Relaxed structures: V2O3

In V2O3, a fraction x of the V atoms was replaced by Ti. Every composition used one cell of 10 atoms with 4 of these sites, and the atoms and the lattice relaxed.

TiV3O6 (R3), spin-polarized, relaxed in r2SCAN+rVV10:
{"group": "R3", "cell": {"a": 4.999, "c": 14.005}, "sites": [["O", "9b", 0.0063, 0.6865, 0.251], ["O", "9b", 0.0071, 0.3108, 0.7501], ["Ti", "3a", 0, 0, 0.6495], ["V", "3a", 0, 0, 0.154], ["V", "3a", 0, 0, 0.3475], ["V", "3a", 0, 0, 0.8456]]}

TiV3O6 (R3), spin-polarized, relaxed in HSE06:
{"group": "R3", "cell": {"a": 5.048, "c": 13.869}, "sites": [["O", "9b", 0.0084, 0.655, 0.917], ["O", "9b", 0.0132, 0.3044, 0.7504], ["Ti", "3a", 0, 0, 0.6486], ["V", "3a", 0, 0, 0.1536], ["V", "3a", 0, 0, 0.3482], ["V", "3a", 0, 0, 0.8474]]}

TiVO3 (R3c), spin-polarized, not the ground state, relaxed in r2SCAN:
{"group": "R3c", "cell": {"a": 5.037, "c": 14.115}, "sites": [["O", "18b", 0.0127, 0.3626, 0.4177], ["Ti", "6a", 0, 0, 0.1494], ["V", "6a", 0, 0, 0.3475]]}

TiVO3 (R3c), spin-polarized, not the ground state, relaxed in r2SCAN+rVV10:
{"group": "R3c", "cell": {"a": 5.023, "c": 14.086}, "sites": [["O", "18b", 0.0129, 0.362, 0.4176], ["Ti", "6a", 0, 0, 0.1497], ["V", "6a", 0, 0, 0.3475]]}

TiVO3 (R3c), spin-polarized, not the ground state, relaxed in HSE06:
{"group": "R3c", "cell": {"a": 5.081, "c": 13.933}, "sites": [["O", "18b", 0.0391, 0.342, 0.4157], ["Ti", "6a", 0, 0, 0.3528], ["V", "6a", 0, 0, 0.1501]]}

Ti3VO6 (R3), spin-polarized, relaxed in r2SCAN+rVV10:
{"group": "R3", "cell": {"a": 5.05, "c": 13.896}, "sites": [["O", "9b", 0.0013, 0.6857, 0.2491], ["O", "9b", 0.0104, 0.3134, 0.7512], ["Ti", "3a", 0, 0, 0.152], ["Ti", "3a", 0, 0, 0.6539], ["Ti", "3a", 0, 0, 0.8482], ["V", "3a", 0, 0, 0.3451]]}
